Relaxed structures: CdSnAs2

In CdSnAs2, a fraction x of the As atoms was replaced by P. Every composition used one cell of 8 atoms with 4 of these sites, and the atoms and the lattice relaxed.

CdSnAs2 (P-4m2), relaxed in r2SCAN (VASP):
{"group": "P-4m2", "cell": {"a": 4.276, "c": 6.205}, "sites": [["As", "2g", 0, 0.5, 0.7512], ["Cd", "1a", 0, 0, 0], ["Sn", "1c", 0.5, 0.5, 0.5]]}

CdSnAs2 (P-4m2), relaxed in rev-vdW-DF2 (VASP):
{"group": "P-4m2", "cell": {"a": 4.314, "c": 6.216}, "sites": [["As", "2g", 0, 0.5, 0.754], ["Cd", "1a", 0, 0, 0], ["Sn", "1c", 0.5, 0.5, 0.5]]}

CdSnAs2 (P-4m2), relaxed in r2SCAN+rVV10 (VASP):
{"group": "P-4m2", "cell": {"a": 4.257, "c": 6.182}, "sites": [["As", "2g", 0, 0.5, 0.7515], ["Cd", "1a", 0, 0, 0], ["Sn", "1c", 0.5, 0.5, 0.5]]}

CdSnAs2 (P-4m2), relaxed in MS-PBEl (VASP):
{"group": "P-4m2", "cell": {"a": 4.302, "c": 6.216}, "sites": [["As", "2g", 0, 0.5, 0.7528], ["Cd", "1a", 0, 0, 0], ["Sn", "1c", 0.5, 0.5, 0.5]]}

Cd2Sn2As3P (Fmm2), relaxed in PBEsol (GPAW):
{"group": "Fmm2", "cell": {"a": 8.412, "b": 8.472, "c": 12.157}, "sites": [["As", "4a", 0, 0, 0.1309], ["As", "8b", 0.25, 0.25, 0.3734], ["Cd", "8c", 0, 0.2402, 0.7469], ["P", "4a", 0, 0, 0.6246], ["Sn", "8d", 0.2464, 0, 0.502]]}

Cd2Sn2As3P (Fmm2), relaxed in MS-PBEl (VASP):
{"group": "Fmm2", "cell": {"a": 8.492, "b": 8.552, "c": 12.343}, "sites": [["As", "4a", 0, 0, 0.1298], ["As", "8b", 0.25, 0.25, 0.3746], ["Cd", "8c", 0, 0.2408, 0.7475], ["P", "4a", 0, 0, 0.6229], ["Sn", "8d", 0.2472, 0, 0.5016]]}

CdSnAsP (I212121), relaxed in r2SCAN (VASP):
{"group": "I2_12_12_1", "cell": {"a": 5.93, "b": 5.936, "c": 12.208}, "sites": [["As", "4c", 0, 0.25, 0.8778], ["Cd", "4b", 0.25, 0.4813, 0.5], ["P", "4c", 0, 0.25, 0.372], ["Sn", "4a", 0.2428, 0, 0.25]]}

CdSnAsP (I212121), relaxed in PBEsol (GPAW):
{"group": "I2_12_12_1", "cell": {"a": 5.908, "b": 5.917, "c": 12.051}, "sites": [["As", "4c", 0, 0.25, 0.3799], ["Cd", "4b", 0.25, 0.4806, 0], ["P", "4c", 0, 0.25, 0.8738], ["Sn", "4a", 0.2428, 0, 0.75]]}

CdSnAsP (I212121), relaxed in rev-vdW-DF2 (VASP):
{"group": "I2_12_12_1", "cell": {"a": 5.973, "b": 5.983, "c": 12.21}, "sites": [["As", "4c", 0, 0.25, 0.3796], ["Cd", "4b", 0.25, 0.4798, 0], ["P", "4c", 0, 0.25, 0.8729], ["Sn", "4a", 0.2428, 0, 0.75]]}

CdSnAsP (I212121), relaxed in r2SCAN+rVV10 (VASP):
{"group": "I2_12_12_1", "cell": {"a": 5.907, "b": 5.914, "c": 12.165}, "sites": [["As", "4c", 0, 0.25, 0.3781], ["Cd", "4b", 0.25, 0.4811, 0], ["P", "4c", 0, 0.25, 0.8722], ["Sn", "4a", 0.2432, 0, 0.75]]}

CdSnAsP (I212121), relaxed in MS-PBEl (VASP):
{"group": "I2_12_12_1", "cell": {"a": 5.962, "b": 5.976, "c": 12.256}, "sites": [["As", "4c", 0, 0.25, 0.6213], ["Cd", "4b", 0.25, 0.0185, 0], ["P", "4c", 0, 0.25, 0.128], ["Sn", "4a", 0.244, 0.5, 0.25]]}

Cd2Sn2AsP3 (Fmm2), relaxed in PBEsol (GPAW):
{"group": "Fmm2", "cell": {"a": 8.252, "b": 8.303, "c": 11.968}, "sites": [["As", "4a", 0, 0, 0.3713], ["Cd", "8d", 0.2404, 0, 0.747], ["P", "4a", 0, 0, 0.8772], ["P", "8b", 0.25, 0.25, 0.1268], ["Sn", "8c", 0, 0.2464, 0.0019]]}

Cd2Sn2AsP3 (Fmm2), relaxed in MS-PBEl (VASP):
{"group": "Fmm2", "cell": {"a": 8.336, "b": 8.388, "c": 12.171}, "sites": [["As", "4a", 0, 0, 0.3726], ["Cd", "8d", 0.2413, 0, 0.7476], ["P", "4a", 0, 0, 0.8789], ["P", "8b", 0.25, 0.25, 0.125], ["Sn", "8c", 0, 0.247, 0.0017]]}

CdSnP2 (P-4m2), relaxed in PBEsol (GPAW):
{"group": "P-4m2", "cell": {"a": 4.099, "c": 5.939}, "sites": [["Cd", "1a", 0, 0, 0], ["P", "2g", 0, 0.5, 0.7515], ["Sn", "1c", 0.5, 0.5, 0.5]]}

CdSnP2 (P-4m2), relaxed in MS-PBEl (VASP):
{"group": "P-4m2", "cell": {"a": 4.139, "c": 6.05}, "sites": [["Cd", "1a", 0, 0, 0], ["P", "2g", 0, 0.5, 0.7478], ["Sn", "1c", 0.5, 0.5, 0.5]]}
